Relaxed structures: Cu2GeSSe2

Films of Cu2GeSSe2 with (100) faces were cut to different thicknesses. Each has the bulk's composition, and bare surfaces. Indices refer to the conventional cell of the ordered crystal (Cmc21). The in-plane lattice was held at the bulk's, and all atoms relaxed.

Cu2GeSSe2 (Cmc21), relaxed in r2SCAN+rVV10:
{"group": "Cmc2_1", "cell": {"a": 11.521, "b": 6.628, "c": 6.322}, "sites": [["Cu", "8b", 0.1545, 0.1739, 0.9991], ["Ge", "4a", 0, 0.3338, 0.5088], ["S", "4a", 0, 0.3363, 0.1328], ["Se", "8b", 0.1686, 0.1685, 0.6229]]}

The (100) surface of Cu2GeSSe2 (Cmc21), 5.8 Å film, relaxed in HSE06:
12
Lattice="6.7151 0 0 0 6.349 0 0 0 16.9118" pbc="T T F"
Se 4.603 0.779 6.434
Se 2.112 3.953 6.434
Cu 4.246 3.046 7.067
Cu 2.47 6.22 7.067
Ge 5.578 0.182 8.456
S 1.038 0.967 8.456
Ge 1.138 3.356 8.456
S 5.677 4.142 8.456
Cu 4.246 3.046 9.845
Cu 2.47 6.22 9.845
Se 4.603 0.779 10.478
Se 2.112 3.953 10.478

The (100) surface of Cu2GeSSe2 (Cmc21), 5.8 Å film, relaxed in PBEsol:
12
Lattice="6.6126 0 0 0 6.3104 0 0 0 16.9118" pbc="T T F"
Se 4.491 0.809 6.415
Se 2.122 3.964 6.415
Cu 4.166 3.014 7.11
Cu 2.447 6.169 7.11
Ge 5.469 0.174 8.456
S 1.066 0.925 8.456
Ge 1.144 3.329 8.456
S 5.546 4.08 8.456
Cu 4.166 3.014 9.802
Cu 2.447 6.169 9.802
Se 4.491 0.809 10.497
Se 2.122 3.964 10.497

The (100) surface of Cu2GeSSe2 (Cmc21), 5.8 Å film, relaxed in r2SCAN:
12
Lattice="6.6604 0 0 0 6.3484 0 0 0 16.9118" pbc="T T F"
Se 4.542 0.805 6.428
Se 2.119 3.979 6.428
Cu 4.199 3.036 7.1
Cu 2.461 6.211 7.1
Ge 5.527 0.174 8.456
S 1.064 0.941 8.456
Ge 1.134 3.348 8.456
S 5.596 4.116 8.456
Cu 4.199 3.036 9.812
Cu 2.461 6.211 9.812
Se 4.542 0.805 10.484
Se 2.119 3.979 10.484

The (100) surface of Cu2GeSSe2 (Cmc21), 5.8 Å film, relaxed in r2SCAN+rVV10:
12
Lattice="6.6276 0 0 0 6.3215 0 0 0 16.9118" pbc="T T F"
Se 4.526 0.799 6.424
Se 2.102 3.96 6.424
Cu 4.178 3.024 7.1
Cu 2.45 6.185 7.1
Ge 5.498 0.175 8.456
S 1.062 0.939 8.456
Ge 1.13 3.336 8.456
S 5.565 4.1 8.456
Cu 4.178 3.024 9.811
Cu 2.45 6.185 9.811
Se 4.526 0.799 10.488
Se 2.102 3.96 10.488

The (100) surface of Cu2GeSSe2 (Cmc21), 11.5 Å film, relaxed in HSE06:
24
Lattice="6.7151 0 0 0 6.349 0 0 0 22.6637" pbc="T T F"
Se 4.58 0.754 6.416
Se 2.135 3.929 6.416
Cu 4.222 2.991 7.134
Cu 2.493 6.166 7.134
Ge 5.587 0.129 8.4
S 1.033 0.931 8.442
Ge 1.128 3.303 8.4
S 5.682 4.105 8.442
Cu 2.202 0.027 10.213
Cu 4.514 3.201 10.213
Se 4.511 0.791 10.362
Se 2.204 3.966 10.362
Se 1.154 0.791 12.302
Se 5.561 3.966 12.302
Cu 5.559 0.027 12.451
Cu 1.156 3.201 12.451
S 4.391 0.931 14.221
S 2.324 4.105 14.221
Ge 2.229 0.129 14.263
Ge 4.486 3.303 14.263
Cu 0.864 2.991 15.529
Cu 5.851 6.166 15.529
Se 1.222 0.754 16.248
Se 5.493 3.929 16.248

The (100) surface of Cu2GeSSe2 (Cmc21), 11.5 Å film, relaxed in PBEsol:
24
Lattice="6.6126 0 0 0 6.3104 0 0 0 22.6637" pbc="T T F"
Se 4.464 0.783 6.472
Se 2.149 3.938 6.472
Cu 4.12 2.943 7.271
Cu 2.493 6.098 7.271
Ge 5.478 0.119 8.467
S 1.055 0.894 8.48
Ge 1.135 3.274 8.467
S 5.557 4.049 8.48
Cu 2.155 0.026 10.216
Cu 4.457 3.181 10.216
Se 4.393 0.824 10.446
Se 2.219 3.979 10.446
Se 1.087 0.824 12.218
Se 5.526 3.979 12.218
Cu 5.461 0.026 12.447
Cu 1.151 3.181 12.447
Ge 2.171 0.119 14.197
S 4.362 0.894 14.183
Ge 4.441 3.274 14.197
S 2.251 4.049 14.183
Cu 0.813 2.943 15.392
Cu 5.799 6.098 15.392
Se 1.157 0.783 16.192
Se 5.455 3.938 16.192

The (100) surface of Cu2GeSSe2 (Cmc21), 11.5 Å film, relaxed in r2SCAN:
24
Lattice="6.6604 0 0 0 6.3484 0 0 0 22.6637" pbc="T T F"
Se 4.515 0.781 6.446
Se 2.146 3.955 6.446
Cu 4.169 2.979 7.205
Cu 2.492 6.153 7.205
Ge 5.534 0.119 8.431
Ge 1.126 3.293 8.431
S 1.058 0.905 8.463
S 5.602 4.079 8.463
Cu 2.176 0.025 10.219
Cu 4.484 3.199 10.219
Se 4.45 0.814 10.403
Se 2.211 3.988 10.403
Se 1.119 0.814 12.261
Se 5.541 3.988 12.261
Cu 5.506 0.025 12.445
Cu 1.154 3.199 12.445
Ge 2.204 0.119 14.233
S 4.388 0.905 14.201
Ge 4.456 3.293 14.233
S 2.272 4.079 14.201
Cu 0.839 2.979 15.459
Cu 5.822 6.153 15.459
Se 1.185 0.781 16.218
Se 5.476 3.955 16.218

The (100) surface of Cu2GeSSe2 (Cmc21), 11.5 Å film, relaxed in r2SCAN+rVV10:
24
Lattice="6.6276 0 0 0 6.3215 0 0 0 22.6637" pbc="T T F"
Se 4.498 0.775 6.453
Se 2.129 3.936 6.453
Cu 4.145 2.963 7.224
Cu 2.482 6.124 7.224
Ge 5.505 0.12 8.442
Ge 1.123 3.281 8.442
S 1.054 0.904 8.476
S 5.574 4.064 8.476
Cu 2.165 0.024 10.223
Cu 4.463 3.185 10.223
Se 4.425 0.813 10.412
Se 2.202 3.973 10.412
Se 1.112 0.813 12.252
Se 5.516 3.973 12.252
Cu 5.479 0.024 12.441
Cu 1.149 3.185 12.441
Ge 2.191 0.12 14.222
S 4.368 0.904 14.188
Ge 4.437 3.281 14.222
S 2.26 4.064 14.188
Cu 0.831 2.963 15.44
Cu 5.796 6.124 15.44
Se 1.185 0.775 16.211
Se 5.443 3.936 16.211

The (100) surface of Cu2GeSSe2 (Cmc21), 17.3 Å film, relaxed in HSE06:
36
Lattice="6.7151 0 0 0 6.349 0 0 0 28.4156" pbc="T T F"
Se 4.579 0.748 6.373
Se 2.136 3.922 6.373
Cu 4.223 2.985 7.092
Cu 2.492 6.16 7.092
Ge 5.586 0.122 8.358
S 1.032 0.924 8.402
Ge 1.13 3.297 8.358
S 5.683 4.099 8.402
Cu 2.203 0.018 10.168
Cu 4.512 3.193 10.168
Se 4.512 0.783 10.32
Se 2.203 3.958 10.32
Se 1.159 0.771 12.269
Se 5.556 3.945 12.269
Cu 5.558 0.009 12.408
Cu 1.157 3.184 12.408
Ge 2.248 0.084 14.208
S 4.413 0.89 14.208
Ge 4.467 3.258 14.208
S 2.302 4.065 14.208
Cu 5.558 0.009 16.008
Cu 1.157 3.184 16.008
Se 1.159 0.771 16.147
Se 5.556 3.945 16.147
Se 4.512 0.783 18.095
Se 2.203 3.958 18.095
Cu 2.203 0.018 18.247
Cu 4.512 3.193 18.247
S 1.032 0.924 20.013
S 5.683 4.099 20.013
Ge 5.586 0.122 20.058
Ge 1.13 3.297 20.058
Cu 4.223 2.985 21.323
Cu 2.492 6.16 21.323
Se 4.579 0.748 22.042
Se 2.136 3.922 22.042

The (100) surface of Cu2GeSSe2 (Cmc21), 17.3 Å film, relaxed in PBEsol:
36
Lattice="6.6126 0 0 0 6.3104 0 0 0 28.4156" pbc="T T F"
Se 4.459 0.784 6.465
Se 2.153 3.939 6.465
Cu 4.126 2.946 7.268
Cu 2.486 6.101 7.268
Ge 5.475 0.117 8.458
S 1.054 0.89 8.491
Ge 1.137 3.272 8.458
S 5.558 4.046 8.491
Cu 2.155 0.022 10.223
Cu 4.457 3.178 10.223
Se 4.395 0.818 10.439
Se 2.218 3.974 10.439
Se 1.103 0.788 12.253
Se 5.51 3.943 12.253
Cu 5.465 0 12.421
Cu 1.148 3.155 12.421
Ge 2.21 0.054 14.208
S 4.415 0.825 14.208
Ge 4.402 3.21 14.208
S 2.198 3.981 14.208
Cu 5.465 0 15.994
Cu 1.148 3.155 15.994
Se 1.103 0.788 16.163
Se 5.51 3.943 16.163
Se 4.395 0.818 17.976
Se 2.218 3.974 17.976
Cu 2.155 0.022 18.193
Cu 4.457 3.178 18.193
S 1.054 0.89 19.924
S 5.558 4.046 19.924
Ge 5.475 0.117 19.958
Ge 1.137 3.272 19.958
Cu 4.126 2.946 21.147
Cu 2.486 6.101 21.147
Se 4.459 0.784 21.95
Se 2.153 3.939 21.95

The (100) surface of Cu2GeSSe2 (Cmc21), 17.3 Å film, relaxed in r2SCAN:
36
Lattice="6.6604 0 0 0 6.3484 0 0 0 28.4156" pbc="T T F"
Se 4.513 0.778 6.423
Se 2.148 3.952 6.423
Cu 4.173 2.977 7.184
Cu 2.488 6.151 7.184
Ge 5.532 0.115 8.408
S 1.057 0.9 8.449
Ge 1.128 3.289 8.408
S 5.604 4.074 8.449
Cu 2.175 0.02 10.202
Cu 4.486 3.194 10.202
Se 4.449 0.808 10.382
Se 2.211 3.982 10.382
Se 1.127 0.788 12.263
Se 5.534 3.962 12.263
Cu 5.505 0.005 12.413
Cu 1.156 3.179 12.413
Ge 2.23 0.064 14.208
S 4.423 0.851 14.208
Ge 4.431 3.238 14.208
S 2.237 4.025 14.208
Cu 5.505 0.005 16.003
Cu 1.156 3.179 16.003
Se 1.127 0.788 16.153
Se 5.534 3.962 16.153
Se 4.449 0.808 18.034
Se 2.211 3.982 18.034
Cu 2.175 0.02 18.214
Cu 4.486 3.194 18.214
Ge 5.532 0.115 20.008
S 1.057 0.9 19.967
Ge 1.128 3.289 20.008
S 5.604 4.074 19.967
Cu 4.173 2.977 21.231
Cu 2.488 6.151 21.231
Se 4.513 0.778 21.993
Se 2.148 3.952 21.993

The (100) surface of Cu2GeSSe2 (Cmc21), 17.3 Å film, relaxed in r2SCAN+rVV10:
36
Lattice="6.6276 0 0 0 6.3215 0 0 0 28.4156" pbc="T T F"
Se 4.497 0.773 6.444
Se 2.131 3.934 6.444
Cu 4.148 2.962 7.218
Cu 2.48 6.122 7.218
Ge 5.503 0.116 8.433
Ge 1.125 3.277 8.433
S 1.053 0.899 8.476
S 5.575 4.06 8.476
Cu 2.165 0.019 10.218
Cu 4.462 3.179 10.218
Se 4.426 0.806 10.404
Se 2.201 3.967 10.404
Se 1.12 0.785 12.266
Se 5.508 3.946 12.266
Cu 5.478 0.002 12.423
Cu 1.149 3.163 12.423
Ge 2.218 0.063 14.208
S 4.404 0.848 14.208
Ge 4.409 3.224 14.208
S 2.223 4.009 14.208
Cu 5.478 0.002 15.993
Cu 1.149 3.163 15.993
Se 1.12 0.785 16.149
Se 5.508 3.946 16.149
Se 4.426 0.806 18.011
Se 2.201 3.967 18.011
Cu 2.165 0.019 18.198
Cu 4.462 3.179 18.198
S 1.053 0.899 19.94
S 5.575 4.06 19.94
Ge 5.503 0.116 19.983
Ge 1.125 3.277 19.983
Cu 4.148 2.962 21.197
Cu 2.48 6.122 21.197
Se 4.497 0.773 21.971
Se 2.131 3.934 21.971
